Relaxed structures: RbLaTiO4

In RbLaTiO4, every La atom was replaced by Sc or Y. Each began in the structure of RbLaTiO4, and the atoms and the lattice relaxed within its symmetry.

RbYTiO4 (I4mm), held on the lattice of RbLaTiO4, relaxed in PBEsol (VASP):
{"group": "I4mm", "cell": {"a": 3.68, "c": 16.759}, "sites": [["O", "2a", 0, 0, 0.1148], ["O", "2a", 0, 0, 0.8501], ["O", "4b", 0, 0.5, 0.4763], ["Rb", "2a", 0, 0, 0.6788], ["Ti", "2a", 0, 0, 0.0116], ["Y", "2a", 0, 0, 0.392]]}
